Monoclinic ZnCdOS from first principles

This crystal was derived from Cd2OS (I-42d) by replacing 50% of the Cd by Zn in an ordered pattern.

HSE06: hybrid DFT (our DFT code), gave the structure
r2SCAN: meta-GGA DFT (our DFT code), relaxed for itself
MACE-MPA-0+D3(BJ): machine-learned potential, relaxed for itself

Computing times, on virtual CPUs of a shared AMD EPYC server
Method | k-points | One run
HSE06 (our DFT code) | 5×5×5 | 1.7 min on 2 CPUs
r2SCAN (our DFT code) | 7×7×7 | 2.1 min on 1 CPU
r2SCAN+D3(BJ) (our DFT code) | 7×7×7 | 64 s on 1 CPU
DSH (our DFT code) | 4×4×4 | 2 min on 1 CPU
MACE-MPA-0+D3(BJ) | n/a | under 1 s on 1 CPU
One run is the wall time to compute the 8-atom cell from scratch, at fixed geometry with those k-points, plus any analysis of its bands, orbitals and charges, which differs between methods. One run of DSH (our DFT code) leaves out the run for its permittivity. Semilocal runs correct the energies, forces and stresses of HSE06 (our DFT code) for a coarse k-mesh, and a single run's time leaves them out.

The formation energy's elemental references include the S8 molecule.

The crystal is monoclinic (Cc). Its primitive cell in JSON:
{"lattice_angstrom": [[-2.7263, 2.7263, 5.1806], [2.5389, -2.5389, 4.9916], [2.7339, 2.5465, -5.0861]], "species": ["O", "O", "S", "S", "Zn", "Zn", "Cd", "Cd"], "fractional": [[0.7552, 0.2794, 0.5355], [0.9697, 0.9939, 0.9645], [0.2558, 0.7145, 0.4707], [0.535, 0.4938, 0.0293], [0.6778, 0.6314, 0.5594], [0.8684, 0.322, 0.9406], [0.3674, 0.9307, 0.0466], [0.0708, 0.1341, 0.4534]]}

At 0 K, HSE06 finds no imaginary vibration at the zone centre.

Property | Method and value
Band gap (eV) | HSE06 gives 1.76, r2SCAN gives 1.04
Formation energy (eV/atom) | HSE06 gives −1.029, r2SCAN gives −1.114, MACE-MPA-0+D3(BJ) gives −1.042
Volume per atom (Å³) | HSE06 gives 17.66, r2SCAN gives 17.50, MACE-MPA-0+D3(BJ) gives 17.53
Bulk modulus (GPa) | MACE-MPA-0+D3(BJ) gives 88

In HSE06 the gap is direct. Local-orbital vdW-DF2 in the program SIESTA disagrees on the volume per atom, giving 19.68 Å³. PBEsol+D3(BJ) in the program GPAW disagrees on the band gap, giving 0.46 eV.